Relaxed structures: CrSi

One point defect at a time was put into CrSi: Cr vacancy; Si-on-Cr antisite; H interstitial. The perfect cell has 32 atoms. Its lattice was held, and the atoms relaxed.

A neutral Si-on-Cr antisite in CrSi (P213), 32-atom cell, relaxed in PBEsol:
{"group": "R3", "cell": {"a": 12.864, "c": 7.877}, "sites": [["Cr", "9b", 0.0444, 0.2023, 0.9549], ["Cr", "9b", 0.046, 0.7033, 0.9514], ["Cr", "9b", 0.1295, 0.01, 0.6192], ["Cr", "9b", 0.1611, 0.4592, 0.951], ["Cr", "9b", 0.1683, 0.3368, 0.4686], ["Si", "3a", 0, 0, 0.1604], ["Si", "3a", 0, 0, 0.8454], ["Si", "9b", 0.0002, 0.4996, 0.8443], ["Si", "9b", 0.0175, 0.8748, 0.3967], ["Si", "9b", 0.0188, 0.3836, 0.3827], ["Si", "9b", 0.035, 0.8164, 0.7169], ["Si", "9b", 0.182, 0.7202, 0.7124]]}
